Relaxed structures: LaAlO3

The amount of Ba in LaAlO3 was varied, by putting it in place of one La atom in cells of 40 and 20 atoms. In each cell the atoms and the lattice relaxed.

LaAlO3 (I4/mcm), relaxed in PBEsol+D3(BJ)-ATM (our DFT code):
{"group": "I4/mcm", "cell": {"a": 5.299, "c": 7.548}, "sites": [["Al", "4c", 0, 0, 0], ["La", "4b", 0, 0.5, 0.25], ["O", "4a", 0, 0, 0.25], ["O", "8h", 0.2212, 0.2788, 0]]}

Ba substituting for La in LaAlO3 (I4/mcm), 12.5% Ba, relaxed in PBEsol+D3(BJ)-ATM (our DFT code):
{"group": "I-4m2", "cell": {"a": 7.527, "c": 15.09}, "sites": [["Al", "16j", 0.2494, 0.2497, 0.8748], ["Ba", "2b", 0, 0, 0.5], ["La", "2a", 0, 0, 0], ["La", "2c", 0, 0.5, 0.25], ["La", "2d", 0, 0.5, 0.75], ["La", "4e", 0, 0, 0.25], ["La", "4f", 0, 0.5, 0.0007], ["O", "8g", 0.243, 0.243, 0], ["O", "8h", 0.2485, 0.2515, 0.75], ["O", "8i", 0, 0.2349, 0.8737], ["O", "8i", 0, 0.2456, 0.371], ["O", "8i", 0, 0.2608, 0.1261], ["O", "8i", 0, 0.2687, 0.6262]]}

Ba substituting for La in LaAlO3 (I4/mcm), 25% Ba, relaxed in PBEsol (VASP):
{"group": "P4/mmm", "cell": {"a": 5.374, "c": 7.601}, "sites": [["Al", "4i", 0, 0.5, 0.2508], ["Ba", "1c", 0.5, 0.5, 0], ["La", "1a", 0, 0, 0], ["La", "1b", 0, 0, 0.5], ["La", "1d", 0.5, 0.5, 0.5], ["O", "2e", 0, 0.5, 0.5], ["O", "2f", 0, 0.5, 0], ["O", "8r", 0.2453, 0.2453, 0.2575]]}

Ba substituting for La in LaAlO3 (I4/mcm), 25% Ba, relaxed in PBEsol+D3(BJ)-ATM (our DFT code):
{"group": "P4/mmm", "cell": {"a": 5.343, "c": 7.561}, "sites": [["Al", "4i", 0, 0.5, 0.2507], ["Ba", "1c", 0.5, 0.5, 0], ["La", "1a", 0, 0, 0], ["La", "1b", 0, 0, 0.5], ["La", "1d", 0.5, 0.5, 0.5], ["O", "2e", 0, 0.5, 0.5], ["O", "2f", 0, 0.5, 0], ["O", "8r", 0.2454, 0.2454, 0.2573]]}
